PdTiMoSe6 (Cm)

The starting structure is that of Ta2PdS6 (C2/m), with Ta replaced by equal parts of Ti and Mo and S replaced by Se in one ordered arrangement.

Method
The geometry is from PBE+D3(BJ) (VASP, 450 eV cutoff) under symmetry constraints.

Computing times, on virtual CPUs of a shared server
Method | k-points | One run
PBE+D3(BJ) (VASP) | 10×10×10 | 3.2 min on 8 CPUs
r2SCAN+rVV10 (VASP) | 10×10×10 | 8.9 min on 16 CPUs
One run is the wall time to compute the 9-atom cell from scratch, at fixed geometry with those k-points, plus any analysis of its bands, orbitals and charges, which differs between methods.

The density of states is a broadened average over interpolated bands, and can be 20% or more from the value at the Fermi level itself.

Structure
The crystal is monoclinic (Cm). Its primitive cell in fractional coordinates:
a, b, c = 3.255, 6.269, 9.492 Å; α, β, γ = 77.09°, 99.87°, 105.05°
Ti 0.3239 0.9361 0.7116
Se 0.6576 0.777 0.5381
Se 0.9998 0.7541 0.2455
Se 0.9994 0.2404 0.7585
Se 0.3392 0.2251 0.4534
Se 0.7787 0.6797 0.8776
Se 0.2258 0.325 0.1266
Mo 0.673 0.0614 0.2847
Pd 0.0025 0.0011 0.004

Properties
Method | Formation energy (eV/atom) | Volume per atom (Å³) | Density of states at E_F (states/eV per atom)
PBE+D3(BJ) | −0.598 | 20.11 | 0.25

It has no band gap in PBE+D3(BJ), and the states at the Fermi level are mainly Se p and Mo d.